Relaxed structures: WMoAl10

In WMoAl10, one Al atom in 40 (site 4 of 5) was replaced by Si, Ga or In. All runs used one cell of 48 atoms, in which the atoms and the lattice relaxed.

Si substituting for Al (site 4 of 5) in WMoAl10 (P312), 1 in 40, relaxed in PBEsol:
{"group": "P312", "cell": {"a": 9.741, "c": 8.816}, "sites": [["Al", "1b", 0, 0, 0.5], ["Al", "1d", "1/3", "2/3", 0.5], ["Al", "1e", "2/3", "1/3", 0], ["Al", "3j", 0.0002, 0.5001, 0], ["Al", "3j", 0.1678, 0.3355, 0], ["Al", "3k", 0.3329, 0.1664, 0.5], ["Al", "3k", 0.5003, 0.0006, 0.5], ["Al", "6l", 0.0003, 0.3312, 0.2495], ["Al", "6l", 0.0015, 0.169, 0.7512], ["Al", "6l", 0.1694, 0.5002, 0.75], ["Al", "6l", 0.4991, 0.1696, 0.751], ["Mo", "1c", "1/3", "2/3", 0], ["Mo", "3j", 0.3263, 0.1631, 0], ["Si", "1a", 0, 0, 0], ["W", "1f", "2/3", "1/3", 0.5], ["W", "3k", 0.1664, 0.3328, 0.5]]}

Ga substituting for Al (site 4 of 5) in WMoAl10 (P312), 1 in 40, relaxed in PBEsol:
{"group": "P312", "cell": {"a": 9.754, "c": 8.828}, "sites": [["Al", "1b", 0, 0, 0.5], ["Al", "1d", "1/3", "2/3", 0.5], ["Al", "1e", "2/3", "1/3", 0], ["Al", "3j", 0.1671, 0.3342, 0], ["Al", "3j", 0.5001, 0.0003, 0], ["Al", "3k", 0.3332, 0.1666, 0.5], ["Al", "3k", 0.5, 0.0001, 0.5], ["Al", "6l", 0.0002, 0.3307, 0.2495], ["Al", "6l", 0.0003, 0.169, 0.7506], ["Al", "6l", 0.1689, 0.4999, 0.7505], ["Al", "6l", 0.4999, 0.1691, 0.7504], ["Ga", "1a", 0, 0, 0], ["Mo", "1c", "1/3", "2/3", 0], ["Mo", "3j", 0.3337, 0.1668, 0], ["W", "1f", "2/3", "1/3", 0.5], ["W", "3k", 0.1669, 0.3338, 0.5]]}

In substituting for Al (site 4 of 5) in WMoAl10 (P312), 1 in 40, relaxed in PBEsol:
{"group": "P312", "cell": {"a": 9.793, "c": 8.846}, "sites": [["Al", "1b", 0, 0, 0.5], ["Al", "1d", "1/3", "2/3", 0.5], ["Al", "1e", "2/3", "1/3", 0], ["Al", "3j", 0.1697, 0.3393, 0], ["Al", "3j", 0.5007, 0.0013, 0], ["Al", "3k", 0.0002, 0.5001, 0.5], ["Al", "3k", 0.3352, 0.1676, 0.5], ["Al", "6l", 0.0002, 0.3301, 0.2494], ["Al", "6l", 0.169, 0.501, 0.7501], ["Al", "6l", 0.1738, 0.0007, 0.7468], ["Al", "6l", 0.5018, 0.1694, 0.7502], ["In", "1a", 0, 0, 0], ["Mo", "1c", "1/3", "2/3", 0], ["Mo", "3j", 0.3396, 0.1698, 0], ["W", "1f", "2/3", "1/3", 0.5], ["W", "3k", 0.1673, 0.3346, 0.5]]}
